Computed properties of SnSi5C2 (P-42m)

This crystal was derived from Ge (Fd-3m) by replacing Ge by Si, then replacing 37.5% of the Si by Sn in an ordered pattern, then replacing 66.7% of the Sn by C in an ordered pattern.

Method
PBEsol: plane-wave DFT (VASP), gave the structure
PET-OMat-S: machine-learned potential, relaxed for itself
r2SCAN: meta-GGA DFT (VASP), relaxed for itself

Computing times, on virtual CPUs of a shared server
Method | k-points | Work | Runs | Total CPU time
PBEsol (VASP) | 6×6×6 | 4 cells of 8 atoms, relaxed, some with phonons and elastic constants | 118 | 4.4 h
r2SCAN (VASP) | 6×6×6 | 4 cells of 8 atoms, relaxed, with phonons | 44 | 6.7 h
PET-OMat-S | n/a | 4 cells of 8 atoms, relaxed, some with phonons and elastic constants | 82 | 0.4 min
This crystal was computed as one of a series. A total includes any relaxation, mostly from another method's geometry, and further runs for band edges, spin states, other properties or references, whose cells and meshes can differ.

The cell's proportions changed by 46% as it relaxed. A machine-learned potential finds that this structure, once disturbed, distorts and gains at least 96 meV per atom. The formation energy's elemental references include diamond-cubic C. The density of states is a broadened average over interpolated bands, and can be 20% or more from the value at the Fermi level itself.

Properties
Property | PBEsol | PET-OMat-S | r2SCAN
Formation energy (eV/atom) | 0.356 | 0.385 | n/a
Volume per atom (Å³) | 15.61 | 16.04 | 15.44
Density of states within 0.4 eV of E_F (states/eV per atom) | 0.38 | n/a | 0.33

It has no band gap in PBEsol, and the states at the Fermi level are mainly Si p and Si s. The tight-binding model GFN1-xTB has no result, as it failed a test of convergence.

Stability
At 0 K, PBEsol finds it unstable, with imaginary vibration at the zone centre (down to 33i cm⁻¹), though r2SCAN finds no imaginary vibration at the zone centre. In PBEsol it is unstable against its elements.

Structure
data_SnSi5C2
_symmetry_space_group_name_H-M 'P-42m'
_symmetry_Int_Tables_number 111
_cell_length_a 4.409
_cell_length_b 4.409
_cell_length_c 6.423
_cell_angle_alpha 90
_cell_angle_beta 90
_cell_angle_gamma 90
loop_
_atom_site_label
_atom_site_fract_x
_atom_site_fract_y
_atom_site_fract_z
Sn1 0 0 0
C1 0 0.5 0.5
Si1 0.5 0.5 0
Si2 0.2972 0.2972 0.6589